Relaxed structures: B4P3Sb

A uniaxial stress strained B4P3Sb along [001]. Positive strain is tensile. Indices refer to the conventional cell of the ordered crystal (Amm2). The atoms and the rest of the lattice relaxed, so that the only stress is the imposed one.

B4P3Sb (Amm2), -0.75% uniaxial strain along [001], relaxed in r2SCAN (VASP):
{"group": "Amm2", "cell": {"a": 3.336, "b": 6.694, "c": 9.399}, "sites": [["B", "2b", 0.5, 0, 0.5188], ["B", "2b", 0.5, 0, 0.9986], ["B", "4d", 0, 0.2326, 0.742], ["P", "2a", 0, 0, 0.8723], ["P", "4e", 0.5, 0.2451, 0.6255], ["Sb", "2a", 0, 0, 0.3754]]}

B4P3Sb (Amm2), -0.75% uniaxial strain along [001], relaxed in PBEsol (VASP):
{"group": "Amm2", "cell": {"a": 3.326, "b": 6.674, "c": 9.368}, "sites": [["B", "2b", 0.5, 0, 0.5192], ["B", "2b", 0.5, 0, 0.9988], ["B", "4d", 0, 0.2323, 0.7417], ["P", "2a", 0, 0, 0.8725], ["P", "4e", 0.5, 0.2459, 0.6255], ["Sb", "2a", 0, 0, 0.3752]]}

B4P3Sb (Amm2), +0.75% uniaxial strain along [001], relaxed in r2SCAN (VASP):
{"group": "Amm2", "cell": {"a": 3.327, "b": 6.674, "c": 9.541}, "sites": [["B", "2b", 0.5, 0, 0.5191], ["B", "2b", 0.5, 0, 0.9983], ["B", "4d", 0, 0.233, 0.742], ["P", "2a", 0, 0, 0.8719], ["P", "4e", 0.5, 0.2453, 0.6255], ["Sb", "2a", 0, 0, 0.3758]]}

B4P3Sb (Amm2), +0.75% uniaxial strain along [001], relaxed in PBEsol (VASP):
{"group": "Amm2", "cell": {"a": 3.316, "b": 6.652, "c": 9.509}, "sites": [["B", "2b", 0.5, 0, 0.5194], ["B", "2b", 0.5, 0, 0.9984], ["B", "4d", 0, 0.2327, 0.7417], ["P", "2a", 0, 0, 0.8721], ["P", "4e", 0.5, 0.2461, 0.6255], ["Sb", "2a", 0, 0, 0.3756]]}

B4P3Sb (Amm2), +1.5% uniaxial strain along [001], relaxed in r2SCAN (VASP):
{"group": "Amm2", "cell": {"a": 3.323, "b": 6.665, "c": 9.612}, "sites": [["B", "2b", 0.5, 0, 0.5192], ["B", "2b", 0.5, 0, 0.9981], ["B", "4d", 0, 0.2332, 0.742], ["P", "2a", 0, 0, 0.8717], ["P", "4e", 0.5, 0.2454, 0.6255], ["Sb", "2a", 0, 0, 0.3761]]}

B4P3Sb (Amm2), +1.5% uniaxial strain along [001], relaxed in PBEsol (VASP):
{"group": "Amm2", "cell": {"a": 3.312, "b": 6.642, "c": 9.58}, "sites": [["B", "2b", 0.5, 0, 0.5195], ["B", "2b", 0.5, 0, 0.9983], ["B", "4d", 0, 0.2329, 0.7417], ["P", "2a", 0, 0, 0.8719], ["P", "4e", 0.5, 0.2462, 0.6255], ["Sb", "2a", 0, 0, 0.3759]]}

B4P3Sb (Amm2), +1.5% uniaxial strain along [001], other dimensions held, relaxed in r2SCAN (VASP):
{"group": "Amm2", "cell": {"a": 3.331, "b": 6.684, "c": 9.612}, "sites": [["B", "2b", 0.5, 0, 0.5191], ["B", "2b", 0.5, 0, 0.9981], ["B", "4d", 0, 0.2332, 0.742], ["P", "2a", 0, 0, 0.8717], ["P", "4e", 0.5, 0.2453, 0.6255], ["Sb", "2a", 0, 0, 0.376]]}

B4P3Sb (Amm2), +1.5% uniaxial strain along [001], other dimensions held, relaxed in PBEsol (VASP):
{"group": "Amm2", "cell": {"a": 3.321, "b": 6.663, "c": 9.58}, "sites": [["B", "2b", 0.5, 0, 0.5194], ["B", "2b", 0.5, 0, 0.9983], ["B", "4d", 0, 0.2329, 0.7418], ["P", "2a", 0, 0, 0.8719], ["P", "4e", 0.5, 0.246, 0.6255], ["Sb", "2a", 0, 0, 0.3758]]}
